Relaxed structures: CdHgBi2As2

In CdHgBi2As2, every Cd atom was replaced by Zn, Ag, In or Au. Each began in the structure of CdHgBi2As2, and the atoms and the lattice relaxed within its symmetry.

CdHgBi2As2 (Pm), relaxed in optB86b-vdW (VASP):
{"group": "Pm", "cell": {"a": 5.488, "b": 4.131, "c": 7.19, "beta": 90.52}, "sites": [["As", "1a", 0.6812, 0, 0.6721], ["As", "1b", 0.685, 0.5, 0.1655], ["Bi", "1a", 0.3863, 0, 0.3255], ["Bi", "1b", 0.388, 0.5, 0.837], ["Cd", "1a", 0.9863, 0, 0.998], ["Hg", "1b", 0.0005, 0.5, 0.5019]]}

CdHgBi2As2 (Pm), relaxed in optPBE-vdW (VASP):
{"group": "Pm", "cell": {"a": 5.77, "b": 4.205, "c": 7.33, "beta": 90.95}, "sites": [["As", "1a", 0.6647, 0, 0.6754], ["As", "1b", 0.6702, 0.5, 0.1637], ["Bi", "1a", 0.4016, 0, 0.325], ["Bi", "1b", 0.3972, 0.5, 0.8369], ["Cd", "1a", 0.9896, 0, 0.9981], ["Hg", "1b", 0.0039, 0.5, 0.5008]]}

CdHgBi2As2 (Pm), relaxed in r2SCAN (our DFT code) (doubtful: this method may have relaxed the cell to another structure than the given one):
{"group": "Pm", "cell": {"a": 5.444, "b": 4.125, "c": 7.509, "beta": 93.0}, "sites": [["As", "1a", 0.6903, 0, 0.6958], ["As", "1b", 0.6694, 0.5, 0.1694], ["Bi", "1a", 0.3758, 0, 0.3009], ["Bi", "1b", 0.4063, 0.5, 0.8336], ["Cd", "1a", 0.9863, 0, 0.9986], ["Hg", "1b", 0.9992, 0.5, 0.5017]]}

CdHgBi2As2 (Pm), relaxed in HSE06 (our DFT code):
{"group": "Pm", "cell": {"a": 5.587, "b": 4.139, "c": 7.143, "beta": 90.29}, "sites": [["As", "1a", 0.6768, 0, 0.6755], ["As", "1b", 0.6749, 0.5, 0.1639], ["Bi", "1a", 0.3934, 0, 0.323], ["Bi", "1b", 0.3982, 0.5, 0.8379], ["Cd", "1a", 0.9846, 0, 0.9979], ["Hg", "1b", 0.9993, 0.5, 0.5019]]}

CdHgBi2As2 (Pm), relaxed in AM05 (SIESTA):
{"group": "Pm", "cell": {"a": 5.24, "b": 4.09, "c": 7.11, "beta": 90.38}, "sites": [["As", "1a", 0.7027, 0, 0.6652], ["As", "1b", 0.7076, 0.5, 0.1744], ["Bi", "1a", 0.3651, 0, 0.3253], ["Bi", "1b", 0.3765, 0.5, 0.8348], ["Cd", "1a", 0.9767, 0, 0.9965], ["Hg", "1b", 0.9986, 0.5, 0.5038]]}

ZnHgBi2As2 (Pm), relaxed in optPBE-vdW (VASP):
{"group": "Pm", "cell": {"a": 5.35, "b": 4.19, "c": 7.325, "beta": 91.17}, "sites": [["As", "1a", 0.6747, 0, 0.6864], ["As", "1b", 0.7035, 0.5, 0.1581], ["Bi", "1a", 0.3963, 0, 0.3136], ["Bi", "1b", 0.3772, 0.5, 0.844], ["Hg", "1b", 0.0038, 0.5, 0.5011], ["Zn", "1a", 0.9717, 0, 0.9968]]}

ZnHgBi2As2 (Pm), relaxed in HSE06 (our DFT code):
{"group": "Pm", "cell": {"a": 5.255, "b": 4.071, "c": 7.095, "beta": 90.4}, "sites": [["As", "1a", 0.6854, 0, 0.6823], ["As", "1b", 0.7158, 0.5, 0.1577], ["Bi", "1a", 0.3865, 0, 0.3134], ["Bi", "1b", 0.3766, 0.5, 0.8476], ["Hg", "1b", 0.0001, 0.5, 0.5037], ["Zn", "1a", 0.9628, 0, 0.9954]]}

ZnHgBi2As2 (Pm), relaxed in AM05 (SIESTA):
{"group": "Pm", "cell": {"a": 5.03, "b": 4.032, "c": 7.072, "beta": 90.37}, "sites": [["As", "1a", 0.7112, 0, 0.6836], ["As", "1b", 0.7474, 0.5, 0.1642], ["Bi", "1a", 0.3578, 0, 0.307], ["Bi", "1b", 0.3527, 0.5, 0.8442], ["Hg", "1b", 0.9974, 0.5, 0.505], ["Zn", "1a", 0.9606, 0, 0.9959]]}

AgHgBi2As2 (Pm), relaxed in optPBE-vdW (VASP):
{"group": "Pm", "cell": {"a": 5.466, "b": 4.153, "c": 7.257, "beta": 90.56}, "sites": [["Ag", "1a", 0.9932, 0, 0.9979], ["As", "1a", 0.6672, 0, 0.6835], ["As", "1b", 0.6972, 0.5, 0.1524], ["Bi", "1a", 0.402, 0, 0.3174], ["Bi", "1b", 0.3688, 0.5, 0.8479], ["Hg", "1b", 0.9988, 0.5, 0.5008]]}

AgHgBi2As2 (Pm), relaxed in r2SCAN (our DFT code):
{"group": "Pm", "cell": {"a": 5.338, "b": 4.086, "c": 7.112, "beta": 90.37}, "sites": [["Ag", "1a", 0.9913, 0, 0.9974], ["As", "1a", 0.6748, 0, 0.6796], ["As", "1b", 0.7006, 0.5, 0.1556], ["Bi", "1a", 0.3951, 0, 0.3187], ["Bi", "1b", 0.3687, 0.5, 0.8467], ["Hg", "1b", 0.9967, 0.5, 0.502]]}

AgHgBi2As2 (Pm), relaxed in HSE06 (our DFT code):
{"group": "Pm", "cell": {"a": 5.437, "b": 4.055, "c": 7.098, "beta": 90.69}, "sites": [["Ag", "1a", 0.99, 0, 0.997], ["As", "1a", 0.6681, 0, 0.6799], ["As", "1b", 0.6965, 0.5, 0.1568], ["Bi", "1a", 0.4015, 0, 0.318], ["Bi", "1b", 0.374, 0.5, 0.8458], ["Hg", "1b", 0.9972, 0.5, 0.5025]]}

AgHgBi2As2 (Pm), relaxed in AM05 (SIESTA):
{"group": "Pm", "cell": {"a": 5.004, "b": 4.103, "c": 7.118, "beta": 90.02}, "sites": [["Ag", "1a", 0.9836, 0, 0.0032], ["As", "1a", 0.7045, 0, 0.3267], ["As", "1b", 0.7258, 0.5, 0.8391], ["Bi", "1a", 0.3673, 0, 0.6815], ["Bi", "1b", 0.3551, 0.5, 0.1531], ["Hg", "1b", 0.9909, 0.5, 0.4965]]}

InHgBi2As2 (Pm), relaxed in optPBE-vdW (VASP):
{"group": "Pm", "cell": {"a": 5.856, "b": 4.175, "c": 7.239, "beta": 90.7}, "sites": [["As", "1a", 0.6741, 0, 0.3339], ["As", "1b", 0.6746, 0.5, 0.8356], ["Bi", "1a", 0.3911, 0, 0.6674], ["Bi", "1b", 0.4009, 0.5, 0.1629], ["Hg", "1b", 0.0076, 0.5, 0.4988], ["In", "1a", 0.9788, 0, 0.0013]]}

InHgBi2As2 (Pm), relaxed in HSE06 (our DFT code):
{"group": "Pm", "cell": {"a": 5.741, "b": 4.061, "c": 7.083, "beta": 90.3}, "sites": [["As", "1a", 0.6824, 0, 0.3349], ["As", "1b", 0.6786, 0.5, 0.8357], ["Bi", "1a", 0.3863, 0, 0.6666], ["Bi", "1b", 0.4021, 0.5, 0.1641], ["Hg", "1b", 0.0029, 0.5, 0.4988], ["In", "1a", 0.9748, 0, 0.9999]]}

InHgBi2As2 (Pm), relaxed in AM05 (SIESTA):
{"group": "Pm", "cell": {"a": 5.414, "b": 4.117, "c": 7.039, "beta": 91.0}, "sites": [["As", "1a", 0.706, 0, 0.3421], ["As", "1b", 0.6972, 0.5, 0.828], ["Bi", "1a", 0.3613, 0, 0.6636], ["Bi", "1b", 0.3878, 0.5, 0.1665], ["Hg", "1b", 0.9994, 0.5, 0.4971], ["In", "1a", 0.9755, 0, 0.0027]]}

HgAuBi2As2 (Pm), unstable to distortion according to a learned potential, relaxed in optB86b-vdW (VASP):
{"group": "Pm", "cell": {"a": 5.111, "b": 4.117, "c": 7.18, "beta": 90.82}, "sites": [["As", "1a", 0.6993, 0, 0.6911], ["As", "1b", 0.7148, 0.5, 0.1536], ["Au", "1a", 0.9998, 0, 0.9996], ["Bi", "1a", 0.3755, 0, 0.3117], ["Bi", "1b", 0.3532, 0.5, 0.8436], ["Hg", "1b", 0.9846, 0.5, 0.5003]]}

HgAuBi2As2 (Pm), unstable to distortion according to a learned potential, relaxed in optPBE-vdW (VASP) (doubtful: this method may have relaxed the cell to another structure than the given one):
{"group": "Pm", "cell": {"a": 5.217, "b": 4.191, "c": 7.575, "beta": 93.69}, "sites": [["As", "1a", 0.6912, 0, 0.7074], ["As", "1b", 0.6927, 0.5, 0.1652], ["Au", "1a", 0.0058, 0, 0.9923], ["Bi", "1a", 0.3755, 0, 0.2927], ["Bi", "1b", 0.3758, 0.5, 0.8393], ["Hg", "1b", 0.986, 0.5, 0.503]]}

HgAuBi2As2 (Pm), unstable to distortion according to a learned potential, relaxed in r2SCAN (our DFT code) (doubtful: this method may have relaxed the cell to another structure than the given one):
{"group": "Pm", "cell": {"a": 5.076, "b": 4.128, "c": 7.434, "beta": 92.62}, "sites": [["As", "1a", 0.7045, 0, 0.7065], ["As", "1b", 0.697, 0.5, 0.1675], ["Au", "1a", 0.006, 0, 0.9929], ["Bi", "1a", 0.3661, 0, 0.2919], ["Bi", "1b", 0.3745, 0.5, 0.8373], ["Hg", "1b", 0.9791, 0.5, 0.5039]]}

HgAuBi2As2 (Pm), unstable to distortion according to a learned potential, relaxed in HSE06 (our DFT code) (doubtful: this method may have relaxed the cell to another structure than the given one):
{"group": "Pm", "cell": {"a": 5.092, "b": 4.101, "c": 7.544, "beta": 93.6}, "sites": [["As", "1a", 0.7049, 0, 0.7102], ["As", "1b", 0.6925, 0.5, 0.1718], ["Au", "1a", 0.006, 0, 0.9908], ["Bi", "1a", 0.3638, 0, 0.2853], ["Bi", "1b", 0.3853, 0.5, 0.8365], ["Hg", "1b", 0.9748, 0.5, 0.5055]]}

HgAuBi2As2 (Pm), unstable to distortion according to a learned potential, relaxed in AM05 (SIESTA):
{"group": "Pm", "cell": {"a": 4.944, "b": 4.118, "c": 7.142, "beta": 90.1}, "sites": [["As", "1a", 0.7196, 0, 0.3169], ["As", "1b", 0.7283, 0.5, 0.8428], ["Au", "1a", 0.9939, 0, 0.0012], ["Bi", "1a", 0.3563, 0, 0.6853], ["Bi", "1b", 0.347, 0.5, 0.1554], ["Hg", "1b", 0.9821, 0.5, 0.4984]]}

InHgBi2As2 (Pm), held on the lattice of CdHgBi2As2, relaxed in PBEsol (our DFT code):
{"group": "Pm", "cell": {"a": 5.379, "b": 4.068, "c": 7.095, "beta": 90.51}, "sites": [["As", "1a", 0.6978, 0, 0.6653], ["As", "1b", 0.6919, 0.5, 0.1684], ["Bi", "1a", 0.3718, 0, 0.3331], ["Bi", "1b", 0.388, 0.5, 0.8322], ["Hg", "1b", 0.9991, 0.5, 0.5006], ["In", "1a", 0.9785, 0, 0.0003]]}

InHgBi2As2 (Pm), held on the lattice of CdHgBi2As2, relaxed in optPBE-vdW (VASP):
{"group": "Pm", "cell": {"a": 5.778, "b": 4.205, "c": 7.332, "beta": 90.91}, "sites": [["As", "1a", 0.6745, 0, 0.6709], ["As", "1b", 0.6747, 0.5, 0.1658], ["Bi", "1a", 0.3919, 0, 0.3287], ["Bi", "1b", 0.3992, 0.5, 0.8334], ["Hg", "1b", 0.0078, 0.5, 0.4994], ["In", "1a", 0.979, 0, 0.0017]]}

InHgBi2As2 (Pm), held on the lattice of CdHgBi2As2, relaxed in r2SCAN (our DFT code) (doubtful: this method may have relaxed the cell to another structure than the given one):
{"group": "Pm", "cell": {"a": 5.436, "b": 4.125, "c": 7.537, "beta": 93.19}, "sites": [["As", "1a", 0.6904, 0, 0.6854], ["As", "1b", 0.6798, 0.5, 0.167], ["Bi", "1a", 0.3822, 0, 0.3184], ["Bi", "1b", 0.3946, 0.5, 0.8257], ["Hg", "1b", 0.0043, 0.5, 0.4957], ["In", "1a", 0.976, 0, 0.0078]]}

InHgBi2As2 (Pm), held on the lattice of CdHgBi2As2, relaxed in HSE06 (our DFT code):
{"group": "Pm", "cell": {"a": 5.598, "b": 4.143, "c": 7.13, "beta": 90.12}, "sites": [["As", "1a", 0.687, 0, 0.3304], ["As", "1b", 0.6785, 0.5, 0.835], ["Bi", "1a", 0.3826, 0, 0.67], ["Bi", "1b", 0.4009, 0.5, 0.1666], ["Hg", "1b", 0.0023, 0.5, 0.5004], ["In", "1a", 0.9758, 0, 0.9977]]}

InHgBi2As2 (Pm), held on the lattice of CdHgBi2As2, relaxed in AM05 (SIESTA):
{"group": "Pm", "cell": {"a": 5.239, "b": 4.092, "c": 7.112, "beta": 90.29}, "sites": [["As", "1a", 0.7121, 0, 0.6601], ["As", "1b", 0.7008, 0.5, 0.1707], ["Bi", "1a", 0.3585, 0, 0.3373], ["Bi", "1b", 0.3806, 0.5, 0.8314], ["Hg", "1b", 0.9972, 0.5, 0.5012], ["In", "1a", 0.978, 0, 0.9993]]}
